Relaxed structures: Hf4CoP

Films of Hf4CoP with (101) faces were cut to different thicknesses. Each has the bulk's composition, and bare surfaces. The in-plane lattice was held at the bulk's, and all atoms relaxed.

Hf4CoP (P4/mcc), relaxed in r2SCAN:
{"group": "P4/mcc", "cell": {"a": 6.305, "c": 5.378}, "sites": [["Co", "2a", 0, 0, 0.25], ["Hf", "8m", 0.1582, 0.3297, 0], ["P", "2c", 0.5, 0.5, 0.25]]}

Hf4CoP (P4/mcc), relaxed in PBEsol:
{"group": "P4/mcc", "cell": {"a": 6.267, "c": 5.306}, "sites": [["Co", "2a", 0, 0, 0.25], ["Hf", "8m", 0.159, 0.3311, 0], ["P", "2c", 0.5, 0.5, 0.25]]}

The (101) surface of Hf4CoP (P4/mcc), 4.0 Å film, relaxed in r2SCAN:
12
Lattice="6.3056 0 0 0 8.2873 0 0 0 15.762" pbc="T T F"
P 3.127 3.41 6.564
Hf 1.039 5.259 6.613
Hf 4.078 0.731 6.747
Co 0.019 7.667 7.078
Hf 4.237 5.793 7.177
Hf 1.145 1.693 7.366
Hf 5.161 3.133 8.396
Hf 2.068 7.321 8.585
Co 6.287 5.447 8.684
Hf 2.228 4.096 9.015
Hf 5.267 7.856 9.149
P 3.179 1.417 9.198

The (101) surface of Hf4CoP (P4/mcc), 4.0 Å film, relaxed in PBEsol:
12
Lattice="6.2668 0 0 0 8.2112 0 0 0 15.762" pbc="T T F"
P 3.114 3.371 6.577
Hf 1.036 5.163 6.632
Hf 4.03 0.735 6.752
Co 0.007 7.576 7.056
Hf 4.206 5.734 7.192
Hf 1.14 1.677 7.376
Hf 5.127 3.105 8.386
Hf 2.061 7.26 8.57
Co 6.26 5.417 8.706
Hf 2.236 4.048 9.01
Hf 5.231 7.831 9.13
P 3.153 1.412 9.184

The (101) surface of Hf4CoP (P4/mcc), 6.1 Å film, relaxed in r2SCAN:
18
Lattice="6.3056 0 0 0 8.2873 0 0 0 17.7867" pbc="T T F"
Hf 4.222 0.897 6.599
P 3.109 3.528 6.572
Hf 1.036 5.222 6.66
Co 6.189 7.546 6.978
Hf 1.075 1.599 7.242
Hf 4.272 5.889 7.252
Hf 5.287 3.202 8.536
Hf 2.087 7.384 8.629
P 3.19 1.548 8.893
Co 6.292 5.692 8.893
Hf 2.087 4 9.157
Hf 5.287 8.182 9.25
Hf 1.075 1.498 10.545
Hf 4.272 5.495 10.535
Co 6.189 3.838 10.808
Hf 1.036 6.162 11.127
Hf 4.222 2.2 11.188
P 3.109 7.856 11.214

The (101) surface of Hf4CoP (P4/mcc), 6.1 Å film, relaxed in PBEsol:
18
Lattice="6.2668 0 0 0 8.2112 0 0 0 17.7867" pbc="T T F"
Hf 4.166 0.846 6.62
P 3.109 3.456 6.638
Hf 1.043 5.141 6.681
Co 6.147 7.444 6.983
Hf 1.067 1.57 7.267
Hf 4.237 5.812 7.264
Hf 5.261 3.16 8.534
Hf 2.082 7.318 8.618
P 3.166 1.534 8.893
Co 6.253 5.64 8.893
Hf 2.082 3.962 9.169
Hf 5.261 8.12 9.252
Hf 1.067 1.498 10.519
Hf 4.237 5.468 10.523
Co 6.147 3.835 10.803
Hf 1.043 6.138 11.106
P 3.109 7.823 11.149
Hf 4.166 2.222 11.167

The (101) surface of Hf4CoP (P4/mcc), 8.1 Å film, relaxed in r2SCAN:
24
Lattice="6.3056 0 0 0 8.2873 0 0 0 19.8115" pbc="T T F"
Hf 4.218 0.866 6.613
P 3.151 3.534 6.612
Hf 1.086 5.202 6.645
Co 6.249 7.578 6.961
Hf 1.135 1.651 7.201
Hf 4.322 5.875 7.249
Hf 5.328 3.207 8.527
Hf 2.119 7.358 8.546
Co 0.031 5.634 8.828
P 3.184 1.588 8.893
Hf 2.102 4.039 9.237
Hf 5.304 8.154 9.214
Hf 1.002 1.5 10.597
Hf 4.203 5.615 10.575
P 3.122 8.066 10.918
Co 6.275 4.02 10.984
Hf 4.187 2.296 11.266
Hf 0.977 6.447 11.285
Hf 1.984 3.779 12.562
Hf 5.171 8.003 12.61
Co 0.057 2.076 12.851
Hf 2.088 0.5 13.198
Hf 5.22 4.452 13.166
P 3.154 6.12 13.199

The (101) surface of Hf4CoP (P4/mcc), 8.1 Å film, relaxed in PBEsol:
24
Lattice="6.2668 0 0 0 8.2112 0 0 0 19.8115" pbc="T T F"
Hf 4.155 0.806 6.647
P 3.14 3.425 6.712
Hf 1.082 5.087 6.68
Co 6.2 7.449 6.965
Hf 1.105 1.589 7.238
Hf 4.283 5.778 7.282
Hf 5.293 3.143 8.541
Hf 2.105 7.273 8.546
Co 0.027 5.564 8.845
P 3.15 1.546 8.929
Hf 5.279 8.083 9.216
Hf 2.096 3.991 9.26
Hf 0.988 1.483 10.595
Hf 4.171 5.574 10.552
P 3.117 8.019 10.883
Co 6.24 4.001 10.967
Hf 4.162 2.292 11.265
Hf 0.974 6.422 11.27
Hf 1.984 3.788 12.529
Hf 5.162 7.976 12.573
Co 0.066 2.116 12.846
Hf 5.185 4.478 13.132
P 3.126 6.14 13.1
Hf 2.112 0.549 13.165
